CdAg2Ge (Fm-3m)

This crystal was derived from LiAg2Ge (Fm-3m) by replacing Li by Cd.

Method
The geometry is from PBE (VASP, 520 eV cutoff) under symmetry constraints. Values from the machine-learned potential SevenNet-l3i5 and SCAN (GPAW) follow a separate relaxation.

Computing times, on virtual CPUs of a shared server
Method | k-points | One run
PBE (VASP) | 9×9×9 | not given
SCAN (GPAW) | 9×9×9 | 2.1 min on 2 CPUs
SevenNet-l3i5 | n/a | under 1 s on 1 CPU
One run is the wall time to compute the 4-atom cell from scratch, at fixed geometry with those k-points, plus any analysis of its bands, orbitals and charges, which differs between methods.

A machine-learned potential finds that this structure, once disturbed, distorts and gains at least 46 meV per atom. The plasma energy is the unscreened one, from the bands' slopes on the Fermi surface, which was sampled on a fine grid of its own, and not on the k-mesh. It is not the plasmon's energy, which is shifted by transitions between bands. Among metals that have been measured, Drude fits to optical data mostly come within 10% of such values for simple and noble metals. They are up to about 40% lower for transition metals and their compounds, and lower still for strongly correlated ones. The product ρλ of resistivity and mean free path follows from the Fermi surface alone, which was sampled on a fine grid of its own, and not on the k-mesh. It assumes one mean free path λ for all electrons, and gives neither ρ nor λ by itself. The smaller it is, the less resistivity a thin film's or wire's surfaces add. As a guide to real films it is rough: among metals that have been measured, fits to resistivity against thickness match it for some, and are larger for most, at times tenfold.

Structure
The crystal is cubic, Fm-3m (No. 225), with a = 6.766 Å. Its sites are Cd 4b (0, 0, 1/2); Ge 4a (0, 0, 0); Ag 8c (1/4, 1/4, 1/4).

Properties
Property | PBE | SevenNet-l3i5 | SCAN
Formation energy (eV/atom) | 0.127 | 0.091 | 0.148
Volume per atom (Å³) | 19.36 | 19.49 | 18.33
Drude plasma energy (mean over directions), in eV | 6.43 | n/a | n/a
Resistivity times mean free path, ρλ (mean over directions), in 10⁻¹⁶ Ω m² | 11.4 | n/a | n/a

It has no band gap in PBE.

Stability
At 0 K, PBE finds almost no stiffness against one strain. In PBE it is unstable against its elements.